Relaxed structures: CuBiO2

In CuBiO2, every Cu atom was replaced by Li or Au. Each began in the structure of CuBiO2, and the atoms and the lattice relaxed within its symmetry.

CuBiO2 (P21/m), relaxed in rev-vdW-DF2 (VASP):
{"group": "P2_1/m", "cell": {"a": 6.109, "b": 3.612, "c": 6.632, "beta": 116.77}, "sites": [["Bi", "2e", 0.078, 0.75, 0.2699], ["Cu", "2e", 0.4697, 0.75, 0.8337], ["O", "2e", 0.133, 0.75, 0.6951], ["O", "2e", 0.2012, 0.25, 0.0857]]}

CuBiO2 (P21/m), relaxed in r2SCAN+D3(BJ) (VASP):
{"group": "P2_1/m", "cell": {"a": 6.038, "b": 3.567, "c": 6.556, "beta": 116.84}, "sites": [["Bi", "2e", 0.186, 0.75, 0.273], ["Cu", "2e", 0.3736, 0.75, 0.8398], ["O", "2e", 0.1207, 0.75, 0.9197], ["O", "2e", 0.4286, 0.25, 0.3046]]}

CuBiO2 (P21/m), relaxed in PBEsol+U+D3 (SIESTA):
{"group": "P2_1/m", "cell": {"a": 5.948, "b": 3.631, "c": 6.458, "beta": 114.81}, "sites": [["Bi", "2e", 0.0947, 0.75, 0.2762], ["Cu", "2e", 0.4604, 0.75, 0.8415], ["O", "2e", 0.1213, 0.75, 0.683], ["O", "2e", 0.2048, 0.25, 0.0788]]}

LiBiO2 (P21/m), relaxed in r2SCAN+D3(BJ) (VASP):
{"group": "P2_1/m", "cell": {"a": 4.954, "b": 3.537, "c": 6.569, "beta": 100.38}, "sites": [["Bi", "2e", 0.0934, 0.75, 0.2662], ["Li", "2e", 0.3792, 0.75, 0.8972], ["O", "2e", 0.1279, 0.75, 0.6479], ["O", "2e", 0.2441, 0.25, 0.9905]]}

LiBiO2 (P21/m), relaxed in PBEsol+U+D3 (SIESTA):
{"group": "P2_1/m", "cell": {"a": 4.983, "b": 3.52, "c": 6.555, "beta": 97.58}, "sites": [["Bi", "2e", 0.094, 0.75, 0.262], ["Li", "2e", 0.3822, 0.75, 0.8916], ["O", "2e", 0.1467, 0.75, 0.645], ["O", "2e", 0.2438, 0.25, 0.0004]]}

AuBiO2 (P21/m), relaxed in rev-vdW-DF2 (VASP) (doubtful):
{"group": "P2_1/m", "cell": {"a": 6.469, "b": 3.648, "c": 6.637, "beta": 116.25}, "sites": [["Au", "2e", 0.4696, 0.75, 0.8089], ["Bi", "2e", 0.0749, 0.75, 0.2715], ["O", "2e", 0.1207, 0.75, 0.6887], ["O", "2e", 0.1851, 0.25, 0.0888]]}

AuBiO2 (P21/m), relaxed in r2SCAN+D3(BJ) (VASP):
{"group": "P2_1/m", "cell": {"a": 6.415, "b": 3.599, "c": 6.643, "beta": 116.25}, "sites": [["Au", "2e", 0.4693, 0.75, 0.8106], ["Bi", "2e", 0.076, 0.75, 0.2703], ["O", "2e", 0.1189, 0.75, 0.6899], ["O", "2e", 0.1832, 0.25, 0.0833]]}

AuBiO2 (P21/m), relaxed in PBEsol+U+D3 (SIESTA):
{"group": "P2_1/m", "cell": {"a": 6.348, "b": 3.641, "c": 6.497, "beta": 114.94}, "sites": [["Au", "2e", 0.4651, 0.75, 0.8106], ["Bi", "2e", 0.0898, 0.75, 0.2781], ["O", "2e", 0.114, 0.75, 0.6801], ["O", "2e", 0.1869, 0.25, 0.0859]]}
